Relaxed structures: YCuBC

In YCuBC, one Cu atom in 8 was replaced by Mn, Co or Ni. All runs used one cell of 32 atoms, in which the atoms and the lattice relaxed.

YCuBC (P4/nmm), relaxed in PBEsol:
{"group": "P4/nmm", "origin": 2, "cell": {"a": 3.543, "c": 7.803}, "sites": [["B", "2c", 0.25, 0.25, 0.8318], ["C", "2c", 0.25, 0.25, 0.6449], ["Cu", "2a", 0.25, 0.75, 0], ["Y", "2c", 0.25, 0.25, 0.3377]]}

YCuBC (P4/nmm), relaxed in HSE06:
{"group": "P4/nmm", "origin": 2, "cell": {"a": 3.576, "c": 7.941}, "sites": [["B", "2c", 0.25, 0.25, 0.8245], ["C", "2c", 0.25, 0.25, 0.6437], ["Cu", "2a", 0.25, 0.75, 0], ["Y", "2c", 0.25, 0.25, 0.34]]}

Mn substituting for Cu in YCuBC (P4/nmm), 1 in 8, relaxed in r2SCAN:
{"group": "I-4m2", "cell": {"a": 7.158, "c": 15.744}, "sites": [["B", "8i", 0, 0.2172, 0.0826], ["B", "8i", 0, 0.2429, 0.5842], ["C", "8i", 0, 0.2496, 0.6763], ["C", "8i", 0, 0.2552, 0.1748], ["Cu", "2b", 0, 0, 0.5], ["Cu", "4f", 0, 0.5, 0.5056], ["Cu", "8g", 0.2477, 0.2477, 0.5], ["Mn", "2a", 0, 0, 0], ["Y", "8i", 0, 0.2499, 0.831], ["Y", "8i", 0, 0.2516, 0.3288]]}

Mn substituting for Cu in YCuBC (P4/nmm), 1 in 8, relaxed in PBEsol:
{"group": "I-4m2", "cell": {"a": 7.093, "c": 15.57}, "sites": [["B", "8i", 0, 0.2223, 0.0818], ["B", "8i", 0, 0.2461, 0.5832], ["C", "8i", 0, 0.249, 0.6767], ["C", "8i", 0, 0.2547, 0.1759], ["Cu", "2b", 0, 0, 0.5], ["Cu", "4f", 0, 0.5, 0.5035], ["Cu", "8g", 0.2479, 0.2479, 0.5], ["Mn", "2a", 0, 0, 0], ["Y", "8i", 0, 0.2495, 0.8317], ["Y", "8i", 0, 0.2513, 0.3293]]}

Mn substituting for Cu in YCuBC (P4/nmm), 1 in 8, relaxed in HSE06 (doubtful: a missing or small moment may come from starting with too little spin, or none):
{"group": "I-4m2", "cell": {"a": 7.172, "c": 15.838}, "sites": [["B", "8i", 0, 0.2069, 0.0851], ["B", "8i", 0, 0.2369, 0.5865], ["C", "8i", 0, 0.2501, 0.677], ["C", "8i", 0, 0.2561, 0.1746], ["Cu", "2b", 0, 0, 0.5], ["Cu", "4f", 0, 0.5, 0.5079], ["Cu", "8g", 0.249, 0.249, 0.5], ["Mn", "2a", 0, 0, 0], ["Y", "8i", 0, 0.2509, 0.8302], ["Y", "8i", 0, 0.2518, 0.3277]]}

Co substituting for Cu in YCuBC (P4/nmm), 1 in 8, relaxed in r2SCAN:
{"group": "I-4m2", "cell": {"a": 7.152, "c": 15.675}, "sites": [["B", "8i", 0, 0.2254, 0.0821], ["B", "8i", 0, 0.246, 0.5839], ["C", "8i", 0, 0.2494, 0.6765], ["C", "8i", 0, 0.2523, 0.1749], ["Co", "2a", 0, 0, 0], ["Cu", "2b", 0, 0, 0.5], ["Cu", "4f", 0, 0.5, 0.5027], ["Cu", "8g", 0.2499, 0.2499, 0], ["Y", "8i", 0, 0.2502, 0.8314], ["Y", "8i", 0, 0.2511, 0.3301]]}

Co substituting for Cu in YCuBC (P4/nmm), 1 in 8, relaxed in PBEsol:
{"group": "I-4m2", "cell": {"a": 7.097, "c": 15.459}, "sites": [["B", "8i", 0, 0.2303, 0.0796], ["B", "8i", 0, 0.2469, 0.5831], ["C", "8i", 0, 0.2494, 0.6774], ["C", "8i", 0, 0.2517, 0.1747], ["Co", "2a", 0, 0, 0], ["Cu", "2b", 0, 0, 0.5], ["Cu", "4f", 0, 0.5, 0.5018], ["Cu", "8g", 0.2491, 0.2491, 0.5], ["Y", "8i", 0, 0.2501, 0.8322], ["Y", "8i", 0, 0.2505, 0.3304]]}

Co substituting for Cu in YCuBC (P4/nmm), 1 in 8, relaxed in HSE06 (doubtful: a missing or small moment may come from starting with too little spin, or none):
{"group": "I-4m2", "cell": {"a": 7.167, "c": 15.802}, "sites": [["B", "8i", 0, 0.2073, 0.086], ["B", "8i", 0, 0.2358, 0.5864], ["C", "8i", 0, 0.251, 0.6769], ["C", "8i", 0, 0.2537, 0.1753], ["Co", "2a", 0, 0, 0], ["Cu", "2b", 0, 0, 0.5], ["Cu", "4f", 0, 0.5, 0.5045], ["Cu", "8g", 0.2485, 0.2485, 0], ["Y", "8i", 0, 0.2514, 0.8305], ["Y", "8i", 0, 0.2517, 0.3292]]}

Ni substituting for Cu in YCuBC (P4/nmm), 1 in 8, relaxed in r2SCAN:
{"group": "I-4m2", "cell": {"a": 7.151, "c": 15.694}, "sites": [["B", "8i", 0, 0.236, 0.0832], ["B", "8i", 0, 0.2468, 0.5842], ["C", "8i", 0, 0.2499, 0.6766], ["C", "8i", 0, 0.2512, 0.1759], ["Cu", "2b", 0, 0, 0.5], ["Cu", "4f", 0, 0.5, 0.501], ["Cu", "8g", 0.2492, 0.2492, 0], ["Ni", "2a", 0, 0, 0], ["Y", "8i", 0, 0.2499, 0.8313], ["Y", "8i", 0, 0.2507, 0.3306]]}

Ni substituting for Cu in YCuBC (P4/nmm), 1 in 8, relaxed in PBEsol:
{"group": "I-4m2", "cell": {"a": 7.091, "c": 15.514}, "sites": [["B", "8i", 0, 0.2388, 0.082], ["B", "8i", 0, 0.2482, 0.5832], ["C", "8i", 0, 0.2498, 0.6771], ["C", "8i", 0, 0.2507, 0.1763], ["Cu", "2b", 0, 0, 0.5], ["Cu", "4f", 0, 0.5, 0.5004], ["Cu", "8g", 0.2495, 0.2495, 0], ["Ni", "2a", 0, 0, 0], ["Y", "8i", 0, 0.2499, 0.8319], ["Y", "8i", 0, 0.2505, 0.331]]}

Ni substituting for Cu in YCuBC (P4/nmm), 1 in 8, relaxed in HSE06:
{"group": "I-4m2", "cell": {"a": 7.163, "c": 15.784}, "sites": [["B", "8i", 0, 0.2234, 0.0861], ["B", "8i", 0, 0.2388, 0.5868], ["C", "8i", 0, 0.2511, 0.6775], ["C", "8i", 0, 0.2526, 0.1765], ["Cu", "2b", 0, 0, 0.5], ["Cu", "4f", 0, 0.5, 0.5017], ["Cu", "8g", 0.2487, 0.2487, 0], ["Ni", "2a", 0, 0, 0], ["Y", "8i", 0, 0.2504, 0.8308], ["Y", "8i", 0, 0.251, 0.3298]]}
